TaWCo4 (F-43m)

This crystal was modelled from TaNbCo4 (F-43m; itself made from NbCo2 by substitution) by replacing Nb by W.

VASP relaxed the cell in PBE, with PBE PAW potentials (Co, Ta_pv, W_sv), a 450 eV cutoff, Gaussian smearing of 0.1 eV. That geometry also served for r2SCAN (VASP). A copy was also relaxed with the machine-learned potential MACE-MPA-0.

Computing times, on virtual CPUs of a shared server
Method | k-points | One run
PBE (VASP) | 9×9×9 | 3.4 min on 1 CPU
r2SCAN (VASP) | 9×9×9 | 6.6 min on 4 CPUs
MACE-MPA-0 | n/a | under 1 s on 1 CPU
One run is the wall time to compute the 6-atom cell from scratch, at fixed geometry with those k-points, plus any analysis of its bands, orbitals and charges, which differs between methods.

The density of states is a broadened average over interpolated bands, and can be 20% or more from the value at the Fermi level itself. Bulk TaWCo4 was computed with parallel spins. At its relaxed geometry under PBE, one antiparallel start ends within 15 meV per magnetic atom, so the true order is left open.

The crystal is cubic (F-43m). Its primitive cell in extended XYZ format, in Å:
6
Lattice="3.3319 2.356 2.356 0 0 4.7121 3.3319 -2.356 2.356" pbc="T T T"
Co 4.167 0 3.531
Co 2.497 1.181 4.712
Co 4.167 0 5.893
Co 2.497 -1.181 4.712
W 0 0 0
Ta 1.666 0 2.356

At 0 K, MACE-MPA-0 finds no imaginary vibration in a supercell of 48 atoms.

Property | PBE | MACE-MPA-0 | r2SCAN
Formation energy (eV/atom) | −0.092 | −0.093 | n/a
Spin moment per atom (μB) | 0.19 | n/a | 1.19
Volume per atom (Å³) | 12.33 | 12.36 | n/a
Bulk modulus (GPa) | n/a | 244 | n/a
Density of states at E_F (states/eV per atom) | 1.63 | n/a | 0.91

It has no band gap in PBE, and the states at the Fermi level are mainly Co d.